Relaxed structures from a DFT study of C on O's site in HfZrO4 (Cmmm)

They can include metastable forms and reference structures, such as a clean host or a free molecule. Learned potentials proposed many of the starting structures, and made any amorphous part.

A periodic cell (CHf12O47Zr12, charge +3, net moment 1 μB), relaxed in DD-RSH-CAM:
72
Lattice="6.855 -6.8707 0 -6.855 -6.8707 0 0 0 -9.7154" pbc="T T T"
O -2.154 -6.877 -9.697
O -1.331 -3.343 -9.682
C -4.968 -7.931 -8.74
O -3.969 -8.788 -8.329
O 0.611 -1.338 -8.244
O 0.008 -12.44 -8.134
Zr -0.012 -10.285 -8.108
O 3.384 -8.92 -8.101
O 0.012 -8.193 -8.104
Zr 3.391 -6.842 -8.082
O -0.065 -5.587 -8.091
O -3.433 -4.68 -8.11
O 3.437 -4.698 -8.106
Zr 0.014 -3.592 -8.113
Zr -3.248 -6.631 -7.992
O 1.306 -10.296 -6.476
O -1.379 -10.244 -6.513
Hf 3.403 -10.215 -6.457
O 4.823 -6.892 -6.533
O 2.141 -6.839 -6.458
O 1.314 -3.493 -6.478
O -1.329 -3.348 -6.54
Hf 0.073 -13.611 -6.408
O -2.058 -6.924 -6.435
Hf 0.066 -6.91 -6.449
O -4.708 -6.741 -6.425
Hf 3.38 -3.509 -6.408
O 0.002 -12.392 -4.85
Zr -0.036 -10.252 -4.857
O -3.463 -8.973 -4.882
Zr -3.447 -6.86 -4.866
Zr 3.537 -6.893 -4.863
O -0.011 -5.531 -4.882
O 3.451 -4.756 -4.879
O -3.39 -4.741 -4.883
Zr -0.041 -3.416 -4.872
O 0.046 -1.286 -4.881
O 3.43 -8.959 -4.834
O 0.031 -8.182 -4.839
Hf -3.457 -10.267 -3.254
O 1.308 -10.308 -3.25
Hf 0.078 -6.81 -3.257
O 2.14 -6.836 -3.277
O 1.305 -3.43 -3.253
O -1.351 -10.285 -3.238
Hf -6.804 -6.897 -3.231
O -4.703 -6.853 -3.209
O -2.057 -6.868 -3.248
O 4.799 -6.861 -3.222
Hf -3.452 -3.478 -3.242
O -1.351 -3.429 -3.244
O 3.409 -8.965 -1.652
Zr -3.249 -6.881 -1.727
Zr 3.394 -6.89 -1.667
O 3.43 -4.769 -1.662
O 0.067 -12.413 -1.59
Zr -0.008 -10.259 -1.635
O -3.454 -8.962 -1.627
O 0.008 -8.177 -1.641
O -0.052 -5.547 -1.619
O -3.452 -4.791 -1.569
Zr -0.024 -3.432 -1.629
O 0.029 -1.301 -1.601
Hf 6.693 -6.79 -0.069
Hf 3.396 -3.522 -0.095
O -1.37 -10.278 0.001
O 1.313 -10.271 -0.009
Hf 3.411 -10.217 -0.02
Hf 0.021 -6.901 -0.024
O 4.747 -6.89 0.001
O 2.097 -6.83 -0.014
O 1.306 -3.586 -0.045

A periodic cell (CHf12O47Zr12, charge +2, net moment 2 μB), relaxed in DD-RSH-CAM:
72
Lattice="6.855 -6.8707 0 -6.855 -6.8707 0 0 0 -9.7154" pbc="T T T"
O -1.381 -10.28 -9.694
O 1.314 -10.27 -9.704
Hf 0.055 -6.861 -9.711
Hf 6.743 -6.904 -9.705
O -2.057 -6.797 -9.712
O 2.123 -6.82 -9.696
C -4.653 -7.601 -9.429
O -3.981 -8.501 -8.751
O 0.03 -12.424 -8.123
Zr -0.018 -10.304 -8.093
O 3.418 -8.92 -8.081
O 0.004 -8.192 -8.091
Zr 3.457 -6.846 -8.071
O -0.091 -5.556 -8.062
O -3.424 -4.668 -8.094
O 3.434 -4.653 -8.096
Zr -0.033 -3.44 -8.098
O -0.086 -1.342 -8.063
Zr -3.123 -6.584 -7.982
O -1.388 -10.268 -6.489
O 1.314 -10.287 -6.477
Hf -6.783 -6.865 -6.481
Hf 0.093 -6.886 -6.451
O -4.662 -6.838 -6.525
O 2.154 -6.829 -6.463
O 4.791 -6.821 -6.47
O -1.352 -3.433 -6.459
O 1.342 -3.433 -6.496
Hf 3.405 -10.229 -6.439
O -2.031 -6.913 -6.383
Hf 3.397 -3.608 -6.326
O 0.039 -12.414 -4.856
O -3.459 -9.005 -4.885
O 0.047 -5.543 -4.855
O -3.451 -4.768 -4.875
Zr -0.016 -3.434 -4.853
O 0.047 -1.314 -4.853
Zr -0.01 -10.308 -4.849
O 3.428 -8.981 -4.816
O 0.054 -8.205 -4.846
Zr -3.486 -6.887 -4.849
Zr 3.507 -6.927 -4.835
O 3.427 -4.797 -4.814
O -2.069 -6.887 -3.265
Hf -3.444 -10.255 -3.221
O -1.339 -10.317 -3.236
O 1.313 -10.32 -3.227
Hf -6.82 -6.866 -3.221
O -4.709 -6.874 -3.195
Hf 0.053 -6.868 -3.242
O 2.134 -6.876 -3.246
O 4.785 -6.857 -3.215
Hf -3.451 -3.502 -3.228
O -1.355 -3.468 -3.249
O 1.32 -3.424 -3.231
O -3.378 -8.981 -1.655
Zr -3.269 -6.865 -1.677
O 0.063 -12.432 -1.56
Zr -0.014 -10.3 -1.611
O 3.413 -8.972 -1.644
O 0.013 -8.194 -1.607
Zr 3.408 -6.892 -1.637
O -0.006 -5.556 -1.63
O -3.463 -4.786 -1.565
O 3.41 -4.765 -1.649
Zr -0.031 -3.447 -1.622
O -0.031 -1.335 -1.621
Hf 3.387 -3.523 -0.097
Hf 3.404 -10.211 -0.015
O 4.737 -6.862 0
O 1.291 -3.531 -0.014
O -1.363 -3.408 0

A periodic cell (CHf12O47Zr12, charge +1, net moment 1 μB), relaxed in DD-RSH-CAM:
72
Lattice="6.855 -6.8707 0 -6.855 -6.8707 0 0 0 -9.7154" pbc="T T T"
O -1.379 -10.276 -9.7
O 1.314 -10.272 -9.698
Hf 0.07 -6.869 -9.713
O 2.14 -6.819 -9.691
C -4.638 -7.496 -9.421
O -3.965 -8.499 -8.746
O 0.016 -12.428 -8.125
Zr -0.026 -10.322 -8.097
O 3.423 -8.915 -8.074
O 0.01 -8.202 -8.096
Zr 3.496 -6.837 -8.078
Zr -3.133 -6.612 -8.064
O -0.075 -5.562 -8.058
O -3.416 -4.653 -8.101
O 3.44 -4.637 -8.093
Zr -0.031 -3.445 -8.097
O -0.09 -1.357 -8.045
O -1.386 -10.267 -6.486
O 1.311 -10.298 -6.477
Hf -6.761 -6.866 -6.488
Hf 0.073 -6.902 -6.45
O -4.678 -6.824 -6.494
O 2.15 -6.835 -6.471
O 4.787 -6.818 -6.46
O -1.352 -3.446 -6.459
O 1.338 -3.434 -6.488
Hf 3.406 -10.245 -6.447
O -2.024 -6.966 -6.377
Hf 3.396 -3.584 -6.327
O 0.021 -12.41 -4.862
O -3.454 -9.009 -4.868
Zr -3.443 -6.884 -4.859
O 0.033 -5.549 -4.854
O -3.438 -4.761 -4.871
Zr -0.023 -3.439 -4.853
O 0.026 -1.323 -4.856
Zr -0.01 -10.313 -4.848
O 3.426 -8.98 -4.823
O 0.056 -8.217 -4.835
Zr 3.478 -6.925 -4.837
O 3.421 -4.787 -4.824
Hf -3.445 -10.262 -3.207
O -1.337 -10.332 -3.228
O 1.312 -10.327 -3.23
Hf -6.83 -6.87 -3.236
O -4.732 -6.873 -3.223
O -2.083 -6.879 -3.221
Hf 0.019 -6.872 -3.232
O 2.126 -6.869 -3.241
O 4.777 -6.833 -3.224
Hf -3.451 -3.491 -3.229
O -1.358 -3.483 -3.25
O 1.318 -3.428 -3.236
O -3.386 -8.975 -1.662
O -0.081 -1.352 -1.664
O 0.099 -12.445 -1.558
Zr -0.012 -10.309 -1.605
O 3.414 -8.965 -1.649
O 0.041 -8.208 -1.608
Zr -3.379 -6.852 -1.621
Zr 3.424 -6.874 -1.629
O 0.026 -5.555 -1.631
O -3.484 -4.761 -1.569
O 3.4 -4.749 -1.628
Zr -0.031 -3.452 -1.625
Hf 3.372 -3.466 -0.072
Hf 3.404 -10.203 -0.008
O 4.753 -6.887 -0.004
O -2.005 -6.779 -0.038
O 1.279 -3.531 -0.014
O -1.362 -3.413 0
Hf -0.024 -0.081 0

A periodic cell (CHf12O47Zr12, net moment 2 μB), relaxed in DD-RSH-CAM:
72
Lattice="6.855 -6.8707 0 -6.855 -6.8707 0 0 0 -9.7154" pbc="T T T"
O -0.069 -12.411 -8.094
Zr -0.006 -10.309 -8.098
O -3.398 -8.972 -8.093
O 3.412 -8.983 -8.099
O 0.012 -8.199 -8.091
Zr -3.299 -6.871 -8.075
Zr 3.383 -6.871 -8.079
O 0.012 -5.543 -8.091
O -3.398 -4.77 -8.093
O 3.412 -4.758 -8.099
Zr -0.006 -3.43 -8.097
O -0.068 -1.33 -8.094
O -1.33 -10.298 -6.472
O 1.33 -10.322 -6.485
Hf -6.832 -6.87 -6.488
O -4.733 -6.871 -6.499
Hf 0.027 -6.87 -6.468
O 2.105 -6.871 -6.457
O 4.758 -6.871 -6.487
Hf -3.428 -3.436 -6.477
O -1.33 -3.443 -6.472
O 1.33 -3.419 -6.485
Hf 3.427 -3.436 -6.477
O -2.058 -6.871 -6.43
O 0.008 -12.419 -4.859
Zr 0.004 -10.311 -4.86
O -3.437 -8.978 -4.86
O 3.434 -8.981 -4.86
O 0.032 -8.205 -4.86
Zr -3.458 -6.871 -4.86
Zr 3.475 -6.871 -4.86
O 0.032 -5.536 -4.86
O -3.437 -4.764 -4.86
O 3.434 -4.761 -4.86
Zr 0.004 -3.43 -4.86
O 0.008 -1.322 -4.859
O -2.055 -6.871 -3.294
Hf 0.029 -6.87 -3.253
O 2.106 -6.871 -3.262
O -1.33 -10.299 -3.248
O 1.33 -10.322 -3.234
Hf -6.829 -6.871 -3.229
O -4.731 -6.871 -3.219
O 4.758 -6.871 -3.233
Hf -3.428 -3.436 -3.242
O -1.33 -3.442 -3.248
O 1.33 -3.42 -3.234
Hf 3.427 -3.436 -3.242
O -0.069 -12.411 -1.624
Zr -0.007 -10.309 -1.622
O -3.395 -8.972 -1.627
O 3.412 -8.983 -1.621
O 0.009 -8.198 -1.629
Zr -3.289 -6.871 -1.645
Zr 3.386 -6.871 -1.641
O 0.009 -5.543 -1.629
O -3.395 -4.769 -1.628
O 3.412 -4.758 -1.621
Zr -0.007 -3.43 -1.622
O -0.068 -1.329 -1.623
Hf -3.435 -10.295 -0.002
O -1.335 -10.302 -0.002
O 1.326 -10.319 -0.002
C -4.83 -6.87 -0.006
O -2.024 -6.871 -0.001
Hf 0.034 -6.87 -0.002
O 2.084 -6.871 -0.003
O 4.64 -6.871 -0.001
Hf 6.674 -6.869 -0.001
Hf -3.435 -3.447 -0.002
O -1.335 -3.439 -0.002
O 1.326 -3.423 -0.002

A periodic cell (CHf12O47Zr12, charge -1, net moment 1 μB), relaxed in DD-RSH-CAM:
72
Lattice="6.855 -6.8707 0 -6.855 -6.8707 0 0 0 -9.7154" pbc="T T T"
O -0.09 -12.397 -8.083
Zr -0.018 -10.313 -8.096
O -3.395 -8.99 -8.086
O 3.417 -8.983 -8.101
O 0.016 -8.201 -8.092
Zr -3.381 -6.871 -8.113
Zr 3.424 -6.871 -8.094
O 0.017 -5.54 -8.092
O -3.396 -4.751 -8.087
O 3.417 -4.758 -8.102
Zr -0.018 -3.426 -8.097
O -0.091 -1.344 -8.082
O -1.33 -10.292 -6.466
O 1.329 -10.322 -6.488
Hf -6.828 -6.87 -6.488
O -4.754 -6.87 -6.457
Hf 0.01 -6.87 -6.471
O 2.11 -6.871 -6.473
O 4.756 -6.87 -6.475
Hf -3.426 -3.435 -6.479
O -1.33 -3.45 -6.466
O 1.329 -3.419 -6.489
Hf 3.428 -3.437 -6.479
O -2.038 -6.871 -6.4
O -0.006 -12.412 -4.86
Zr 0.01 -10.308 -4.86
O -3.441 -8.992 -4.86
O 3.425 -8.979 -4.86
O 0.058 -8.211 -4.86
Zr -3.413 -6.871 -4.86
Zr 3.447 -6.871 -4.86
O 0.058 -5.53 -4.86
O -3.442 -4.75 -4.86
O 3.425 -4.763 -4.86
Zr 0.01 -3.432 -4.859
O -0.006 -1.329 -4.86
O -1.33 -10.292 -3.254
O -4.754 -6.871 -3.263
O -2.038 -6.871 -3.32
O -1.33 -3.449 -3.254
O 1.329 -10.322 -3.231
Hf -6.828 -6.871 -3.233
Hf 0.01 -6.87 -3.249
O 2.111 -6.871 -3.246
O 4.756 -6.87 -3.245
Hf -3.427 -3.435 -3.241
O 1.329 -3.419 -3.231
Hf 3.428 -3.436 -3.241
O -0.09 -12.397 -1.637
Zr -0.018 -10.312 -1.623
O -3.394 -8.991 -1.634
O 3.417 -8.983 -1.619
O 0.016 -8.201 -1.627
Zr -3.381 -6.871 -1.606
Zr 3.424 -6.871 -1.626
O 0.016 -5.54 -1.628
O -3.396 -4.751 -1.633
O 3.417 -4.758 -1.618
Zr -0.018 -3.427 -1.623
O -0.091 -1.344 -1.638
Hf -3.44 -10.29 -0.002
O -1.337 -10.288 -0.002
O 1.321 -10.328 -0.002
C -4.782 -6.874 -0.002
O -2.023 -6.87 -0.002
Hf 0.022 -6.869 -0.002
O 2.095 -6.871 -0.002
O 4.682 -6.872 -0.002
Hf 6.789 -6.87 -0.002
Hf -3.44 -3.45 -0.002
O -1.337 -3.453 -0.002
O 1.321 -3.413 -0.002

A periodic cell (CHf12O47Zr12, charge -2), relaxed in DD-RSH-CAM:
72
Lattice="6.855 -6.8707 0 -6.855 -6.8707 0 0 0 -9.7154" pbc="T T T"
Zr -3.463 -6.872 -8.168
O -0.1 -12.391 -8.071
Zr -0.029 -10.317 -8.096
O 3.417 -8.987 -8.116
O 0.018 -8.204 -8.092
Zr 3.439 -6.871 -8.109
O 0.017 -5.538 -8.092
O 3.418 -4.755 -8.117
Zr -0.029 -3.419 -8.096
O -0.102 -1.35 -8.069
O -3.349 -9.014 -8.045
O -3.35 -4.729 -8.046
O -1.321 -10.308 -6.454
O 1.333 -10.315 -6.494
Hf 3.435 -10.296 -6.48
Hf -6.833 -6.87 -6.487
Hf -0.014 -6.869 -6.476
O 2.103 -6.87 -6.482
O 4.75 -6.87 -6.469
O -1.321 -3.434 -6.454
O 1.332 -3.427 -6.494
Hf 3.434 -3.447 -6.48
O -4.773 -6.87 -6.449
O -2.038 -6.87 -6.393
O -0.012 -12.411 -4.86
Zr 0.026 -10.311 -4.861
O -3.444 -9.001 -4.86
O 3.424 -8.966 -4.86
O 0.063 -8.213 -4.859
Zr -3.401 -6.872 -4.861
Zr 3.42 -6.872 -4.86
O 0.063 -5.527 -4.86
O 3.424 -4.776 -4.86
O -3.445 -4.741 -4.86
Zr 0.026 -3.429 -4.86
O -0.013 -1.33 -4.86
O -1.32 -10.307 -3.266
O -4.773 -6.871 -3.271
O -2.039 -6.871 -3.327
O 4.749 -6.87 -3.251
O -1.321 -3.435 -3.266
O 1.333 -10.315 -3.226
Hf 3.435 -10.296 -3.239
Hf -6.832 -6.871 -3.232
Hf -0.013 -6.87 -3.245
O 2.103 -6.871 -3.237
O 1.332 -3.426 -3.225
Hf 3.435 -3.447 -3.24
O -3.348 -9.014 -1.675
O -3.35 -4.728 -1.673
O -0.103 -1.35 -1.651
O -0.101 -12.391 -1.649
Zr -0.028 -10.317 -1.624
O 3.417 -8.987 -1.604
O 0.017 -8.204 -1.628
Zr -3.462 -6.872 -1.551
Zr 3.441 -6.871 -1.611
O 0.017 -5.537 -1.627
O 3.418 -4.755 -1.603
Zr -0.029 -3.421 -1.623
O -1.34 -10.275 -0.002
O 1.312 -10.338 -0.002
Hf -3.457 -10.222 -0.001
Hf -6.819 -6.868 -0.003
C -4.762 -6.876 -0.003
O -2.02 -6.871 -0.002
Hf 0.003 -6.868 -0.002
O 2.094 -6.871 -0.002
O 4.703 -6.872 -0.002
Hf -3.457 -3.518 -0.002
O -1.34 -3.465 -0.002
O 1.311 -3.402 -0.002

A periodic cell (CHf12O47Zr12, charge +3, atomic moments summing to 0.7 μB), relaxed in r2SCAN:
72
Lattice="6.855 -6.8707 0 -6.855 -6.8707 0 0 0 -9.7154" pbc="T T T"
O -1.356 -10.416 -9.684
O -2.121 -6.845 -9.702
C -4.964 -5.809 -8.75
O -3.949 -4.937 -8.329
O 0.62 -12.397 -8.242
Zr -0.001 -10.155 -8.112
O -3.439 -9.068 -8.114
O 3.448 -9.052 -8.103
O -0.072 -8.147 -8.089
Zr 3.394 -6.907 -8.085
O 0.025 -5.551 -8.103
O 3.372 -4.821 -8.099
Zr -0.013 -3.452 -8.109
O 0.022 -1.292 -8.134
Zr -3.227 -7.101 -7.994
O -1.358 -10.413 -6.54
O 1.32 -10.253 -6.478
O 2.131 -6.91 -6.452
O 4.847 -6.836 -6.542
O -1.4 -3.511 -6.517
Hf 3.394 -3.528 -6.457
O 1.317 -3.439 -6.473
Hf 3.374 -10.246 -6.412
O -4.723 -6.999 -6.438
O -2.033 -6.796 -6.42
Hf 0.072 -6.829 -6.448
Hf 0.073 -0.129 -6.405
O 0.051 -12.458 -4.879
Zr -0.052 -10.327 -4.872
O -3.387 -9.004 -4.889
O 3.452 -8.991 -4.882
O -0.018 -8.209 -4.886
Zr -3.45 -6.881 -4.862
Zr 3.55 -6.851 -4.865
O -3.472 -4.767 -4.878
Zr -0.047 -3.491 -4.859
O 0.036 -5.567 -4.832
O 3.421 -4.777 -4.827
O -0.002 -1.348 -4.846
O 1.314 -10.306 -3.256
Hf 0.077 -6.94 -3.256
O 2.127 -6.913 -3.285
Hf -3.465 -3.473 -3.255
O 1.319 -3.429 -3.255
Hf -3.46 -10.252 -3.24
O -1.376 -10.313 -3.241
O -4.726 -6.893 -3.207
O -2.041 -6.871 -3.248
O 4.82 -6.883 -3.216
Hf -6.802 -6.845 -3.23
O -1.375 -3.455 -3.236
O 3.433 -8.973 -1.668
Zr -3.26 -6.858 -1.718
Zr 3.395 -6.849 -1.665
O 3.405 -4.768 -1.659
O 0.047 -12.443 -1.601
Zr -0.03 -10.31 -1.628
O -3.464 -8.954 -1.557
O -0.058 -8.192 -1.613
O 0.017 -5.572 -1.647
O -3.473 -4.771 -1.624
Zr -0.012 -3.486 -1.637
O 0.088 -1.331 -1.595
Hf 3.394 -10.214 -0.096
Hf 6.72 -6.955 -0.074
O 1.316 -10.146 -0.042
O 2.083 -6.92 -0.014
Hf 0.023 -6.837 -0.024
O 4.774 -6.844 0
O -1.388 -3.47 0
O 1.324 -3.475 -0.011
Hf 3.403 -3.531 -0.018
